Magnetic moments of RbMgFeF6 (Imma)

The starting structure is that of CsMgInF6 (Imma), with In replaced by Fe, and Cs replaced by Rb.

Method
VASP relaxed the atoms and the lattice in PBE+U, with PBE PAW potentials (F, Mg, Fe_pv, Rb_sv), a 520 eV cutoff, Gaussian smearing of 0.05 eV, U = 5.3 eV on Fe d and 4×4×4 k-points along the computed cell's own vectors. r2SCAN was run once at that geometry, with no U, from the same starting spins. The spins are collinear and spin–orbit coupling is left out, so no moment has an orbital part. An atom's moment is the part within a sphere round it, so the atoms' moments needn't add up to the cell's. In a test, such moments on V to Ni lay typically 0.2 to 0.4 μB from measured ordered moments. In a test, a search of spin orders like the one below ended with antiparallel spins for three in four known antiferromagnets, and with parallel ones for seven in eight ferromagnets.

Computing times, on virtual CPUs of a shared Intel Xeon server
Method | k-points | Work | Runs | Total CPU time
PBE+U (VASP) | 4×4×4 | 1 cell of 18 atoms, relaxed | 5 | 98 min
r2SCAN (VASP) | 4×4×4 | 1 cell of 18 atoms, fixed geometry | 1 | 66 min
A total includes any relaxation, mostly from another method's geometry, and further runs for band edges, spin states, other properties or references, whose cells and meshes can differ.

The PBE+U formation energy is against the pure elements, each relaxed by the same method but with no U on Fe. It includes the fitted corrections of Wang et al. (2021) that the Materials Project uses: −0.462 eV for each F and −2.256 eV for each Fe. In a test on known compounds, such values lay typically 0.05 eV per atom from measured enthalpies, and over 0.18 in one case of ten. It doesn't show whether the crystal is stable against other compounds.

Structure
The crystal is orthorhombic (Imma). Its 18-atom cell in JSON:
{"lattice_angstrom": [[-3.6428, 3.7279, 5.2246], [3.6428, -3.7279, 5.2246], [3.6428, 3.7279, -5.2246]], "species": ["F", "F", "F", "F", "F", "F", "F", "F", "F", "F", "F", "F", "Mg", "Mg", "Fe", "Fe", "Rb", "Rb"], "fractional": [[0.5675, 0.314, 0.6375], [0.8235, 0.686, 0.7535], [0.4325, 0.07, 0.7465], [0.1765, 0.93, 0.8625], [0.4325, 0.686, 0.3625], [0.1765, 0.314, 0.2465], [0.5675, 0.93, 0.2535], [0.8235, 0.07, 0.1375], [0.8164, 0.0664, 0.75], [0.1836, 0.9336, 0.25], [0.5689, 0.3189, 0.25], [0.4311, 0.6811, 0.75], [0.5, 0.0, 0.0], [0.5, 0.5, 0.5], [0.5, 0.0, 0.5], [0.0, 0.0, 0.0], [0.8511, 0.6011, 0.25], [0.1489, 0.3989, 0.75]]}

Spin moments in μB, in the same order of atoms:
PBE+U: 0.08 −0.08 0.08 −0.08 0.08 −0.08 0.08 −0.08 0.00 0.00 0.00 0.00 0.00 0.00 4.43 −4.43 0.00 0.00
r2SCAN: 0.10 −0.10 0.10 −0.10 0.10 −0.10 0.10 −0.10 0.00 0.00 0.00 0.00 0.00 0.00 4.28 −4.28 0.00 0.00

Results
Property | Method and value
Net spin moment of the 18-atom cell | PBE+U gives 0.00 μB, r2SCAN gives 0.00 μB
Formation energy | PBE+U gives −3.196 eV/atom
Volume | PBE+U gives 15.77 Å³ per atom

In PBE+U the state given has antiparallel spins that cancel, and a gap at the computed k-points. Its spins started with sizes of 5 μB on Fe. The crystal was first relaxed from a start with parallel spins, and one other pattern of signs was then tried at that geometry. That lay 26 meV per atom of Fe below the first state, so it was relaxed in its turn and is the one given. The first had parallel spins, with a net moment of 10.00 μB for this cell. An order that wasn't tried may lie lower. The relaxation kept the symmetry of the atoms and their starting spins. Any distortions of under 0.02 Å were then averaged out.